Relaxed structures: SnSb2Te4

In SnSb2Te4, one Te atom in 16 (3-fold site) was replaced by Se or I. All runs used one cell of 28 atoms, in which the atoms and the lattice relaxed.

SnSb2Te4 (R-3m), relaxed in optB88-vdW (CP2K):
{"group": "R-3m", "cell": {"a": 4.456, "c": 41.927}, "sites": [["Sb", "6c", 0, 0, 0.4269], ["Sn", "3a", 0, 0, 0], ["Te", "6c", 0, 0, 0.1341], ["Te", "6c", 0, 0, 0.2876]]}

Se substituting for Te (3-fold site) in SnSb2Te4 (R-3m), 1 in 16, relaxed in r2SCAN+rVV10 (our DFT code):
{"group": "R3m", "cell": {"a": 8.633, "c": 41.967}, "sites": [["Sb", "3a", 0, 0, 0.4263], ["Sb", "3a", 0, 0, 0.5736], ["Sb", "9b", 0.1669, 0.3337, 0.9082], ["Sb", "9b", 0.1702, 0.3404, 0.7591], ["Se", "3a", 0, 0, 0.1261], ["Sn", "3a", 0, 0, 0.9998], ["Sn", "9b", 0.1673, 0.3346, 0.3337], ["Te", "3a", 0, 0, 0.2891], ["Te", "3a", 0, 0, 0.7131], ["Te", "3a", 0, 0, 0.8686], ["Te", "9b", 0.0003, 0.5001, 0.7116], ["Te", "9b", 0.0006, 0.5003, 0.1319], ["Te", "9b", 0.0015, 0.5008, 0.2885], ["Te", "9b", 0.004, 0.502, 0.8681]]}

Se substituting for Te (3-fold site) in SnSb2Te4 (R-3m), 1 in 16, relaxed in rVV10 (our DFT code):
{"group": "R3m", "cell": {"a": 8.843, "c": 41.8}, "sites": [["Sb", "3a", 0, 0, 0.4284], ["Sb", "3a", 0, 0, 0.5718], ["Sb", "9b", 0.0008, 0.5004, 0.4273], ["Sb", "9b", 0.0077, 0.5039, 0.5722], ["Se", "3a", 0, 0, 0.8706], ["Sn", "3a", 0, 0, 0.0001], ["Sn", "9b", 0.0016, 0.5008, 0.9998], ["Te", "3a", 0, 0, 0.1342], ["Te", "3a", 0, 0, 0.2854], ["Te", "3a", 0, 0, 0.7119], ["Te", "9b", 0.1669, 0.3338, 0.6206], ["Te", "9b", 0.167, 0.3341, 0.1987], ["Te", "9b", 0.1676, 0.3351, 0.0459], ["Te", "9b", 0.1689, 0.3377, 0.4681]]}

Se substituting for Te (3-fold site) in SnSb2Te4 (R-3m), 1 in 16, relaxed in optB88-vdW (CP2K):
{"group": "R3m", "cell": {"a": 8.88, "c": 41.819}, "sites": [["Sb", "3a", 0, 0, 0.429], ["Sb", "3a", 0, 0, 0.5726], ["Sb", "9b", 0.1672, 0.3343, 0.9058], ["Sb", "9b", 0.1704, 0.3407, 0.7606], ["Se", "3a", 0, 0, 0.1297], ["Sn", "3a", 0, 0, 0.0013], ["Sn", "9b", 0.1675, 0.335, 0.3329], ["Te", "3a", 0, 0, 0.2882], ["Te", "3a", 0, 0, 0.7148], ["Te", "3a", 0, 0, 0.8654], ["Te", "9b", 0.0004, 0.5002, 0.1349], ["Te", "9b", 0.0004, 0.5002, 0.7127], ["Te", "9b", 0.0015, 0.5008, 0.2876], ["Te", "9b", 0.0036, 0.5018, 0.8651]]}

I substituting for Te (3-fold site) in SnSb2Te4 (R-3m), 1 in 16, relaxed in r2SCAN+rVV10 (our DFT code):
{"group": "R3m", "cell": {"a": 8.749, "c": 41.79}, "sites": [["I", "3a", 0, 0, 0.8662], ["Sb", "3a", 0, 0, 0.4229], ["Sb", "3a", 0, 0, 0.5744], ["Sb", "9b", 0.1682, 0.3363, 0.759], ["Sb", "9b", 0.1734, 0.3469, 0.9106], ["Sn", "3a", 0, 0, 0.9981], ["Sn", "9b", 0.1702, 0.3404, 0.3351], ["Te", "3a", 0, 0, 0.1315], ["Te", "3a", 0, 0, 0.2869], ["Te", "3a", 0, 0, 0.7112], ["Te", "9b", 0.0014, 0.5007, 0.7103], ["Te", "9b", 0.0019, 0.5009, 0.2885], ["Te", "9b", 0.003, 0.5015, 0.1297], ["Te", "9b", 0.004, 0.502, 0.8697]]}

I substituting for Te (3-fold site) in SnSb2Te4 (R-3m), 1 in 16, relaxed in rVV10 (our DFT code):
{"group": "R3m", "cell": {"a": 8.945, "c": 41.877}, "sites": [["I", "3a", 0, 0, 0.8646], ["Sb", "3a", 0, 0, 0.4245], ["Sb", "3a", 0, 0, 0.5716], ["Sb", "9b", 0.1682, 0.3364, 0.7617], ["Sb", "9b", 0.1732, 0.3465, 0.9087], ["Sn", "3a", 0, 0, 0.9974], ["Sn", "9b", 0.1703, 0.3406, 0.3357], ["Te", "3a", 0, 0, 0.1343], ["Te", "3a", 0, 0, 0.2849], ["Te", "3a", 0, 0, 0.7121], ["Te", "9b", 0.0016, 0.5008, 0.2869], ["Te", "9b", 0.0017, 0.5008, 0.7114], ["Te", "9b", 0.0025, 0.5013, 0.8667], ["Te", "9b", 0.005, 0.5025, 0.1324]]}

I substituting for Te (3-fold site) in SnSb2Te4 (R-3m), 1 in 16, relaxed in optB88-vdW (CP2K):
{"group": "R3m", "cell": {"a": 8.984, "c": 41.984}, "sites": [["I", "3a", 0, 0, 0.8637], ["Sb", "3a", 0, 0, 0.423], ["Sb", "3a", 0, 0, 0.5704], ["Sb", "9b", 0.1677, 0.3354, 0.7622], ["Sb", "9b", 0.173, 0.346, 0.9093], ["Sn", "3a", 0, 0, 0.9952], ["Sn", "9b", 0.17, 0.34, 0.3366], ["Te", "3a", 0, 0, 0.135], ["Te", "3a", 0, 0, 0.2848], ["Te", "3a", 0, 0, 0.712], ["Te", "9b", 0.0008, 0.5004, 0.7112], ["Te", "9b", 0.001, 0.5005, 0.287], ["Te", "9b", 0.0031, 0.5015, 0.8666], ["Te", "9b", 0.0055, 0.5027, 0.1324]]}
